Relaxed structures: Zr3Ti3CN2

In Zr3Ti3CN2, every Zr atom was replaced by Mo or Hf. Each began in the structure of Zr3Ti3CN2, and the atoms and the lattice relaxed within its symmetry.

Zr3Ti3CN2 (P31m), spin-polarized, relaxed in r2SCAN:
{"group": "P31m", "cell": {"a": 5.475, "c": 5.091}, "sites": [["C", "1a", 0, 0, 0.9795], ["N", "2b", "1/3", "2/3", 0.9827], ["Ti", "3c", 0, 0.663, 0.7697], ["Zr", "3c", 0, 0.3345, 0.2487]]}

Zr3Ti3CN2 (P31m), spin-polarized, relaxed in PBEsol:
{"group": "P31m", "cell": {"a": 5.426, "c": 5.049}, "sites": [["C", "1a", 0, 0, 0.9795], ["N", "2b", "1/3", "2/3", 0.9829], ["Ti", "3c", 0, 0.6626, 0.7701], ["Zr", "3c", 0, 0.3347, 0.2482]]}

Zr3Ti3CN2 (P31m), spin-polarized, relaxed in r2SCAN+D3(BJ)-ATM:
{"group": "P31m", "cell": {"a": 5.457, "c": 5.074}, "sites": [["C", "1a", 0, 0, 0.9793], ["N", "2b", "1/3", "2/3", 0.9826], ["Ti", "3c", 0, 0.337, 0.7689], ["Zr", "3c", 0, 0.6655, 0.2496]]}

Ti3Mo3CN2 (P31m), relaxed in PBEsol:
{"group": "P31m", "cell": {"a": 5.179, "c": 4.673}, "sites": [["C", "1a", 0, 0, 0.0004], ["Mo", "3c", 0, 0.3354, 0.2511], ["N", "2b", "1/3", "2/3", 0.9925], ["Ti", "3c", 0, 0.6654, 0.7538]]}

Ti3Mo3CN2 (P31m), relaxed in r2SCAN+D3(BJ)-ATM:
{"group": "P31m", "cell": {"a": 5.19, "c": 4.703}, "sites": [["C", "1a", 0, 0, 0], ["Mo", "3c", 0, 0.665, 0.2539], ["N", "2b", "1/3", "2/3", 0.9907], ["Ti", "3c", 0, 0.3344, 0.7523]]}

Hf3Ti3CN2 (P31m), relaxed in PBEsol:
{"group": "P31m", "cell": {"a": 5.396, "c": 4.979}, "sites": [["C", "1a", 0, 0, 0.9822], ["Hf", "3c", 0, 0.3342, 0.2492], ["N", "2b", "1/3", "2/3", 0.9877], ["Ti", "3c", 0, 0.663, 0.765]]}

Hf3Ti3CN2 (P31m), relaxed in r2SCAN+D3(BJ)-ATM:
{"group": "P31m", "cell": {"a": 5.423, "c": 4.996}, "sites": [["C", "1a", 0, 0, 0.0177], ["Hf", "3c", 0, 0.6658, 0.7499], ["N", "2b", "1/3", "2/3", 0.0114], ["Ti", "3c", 0, 0.3367, 0.2366]]}

Ti3Mo3CN2 (P31m), held on the lattice of Zr3Ti3CN2, relaxed in r2SCAN:
{"group": "P31m", "cell": {"a": 5.475, "c": 5.09}, "sites": [["C", "1a", 0, 0, 0.0024], ["Mo", "3c", 0, 0.3353, 0.2326], ["N", "2b", "1/3", "2/3", 0.9917], ["Ti", "3c", 0, 0.6659, 0.7721]]}

Ti3Mo3CN2 (P31m), held on the lattice of Zr3Ti3CN2, relaxed in PBEsol:
{"group": "P31m", "cell": {"a": 5.426, "c": 5.049}, "sites": [["C", "1a", 0, 0, 0.0028], ["Mo", "3c", 0, 0.3358, 0.2305], ["N", "2b", "1/3", "2/3", 0.9941], ["Ti", "3c", 0, 0.6656, 0.7725]]}

Ti3Mo3CN2 (P31m), held on the lattice of Zr3Ti3CN2, relaxed in r2SCAN+D3(BJ)-ATM:
{"group": "P31m", "cell": {"a": 5.457, "c": 5.074}, "sites": [["C", "1a", 0, 0, 0.9977], ["Mo", "3c", 0, 0.6648, 0.7657], ["N", "2b", "1/3", "2/3", 0.0084], ["Ti", "3c", 0, 0.3341, 0.2295]]}
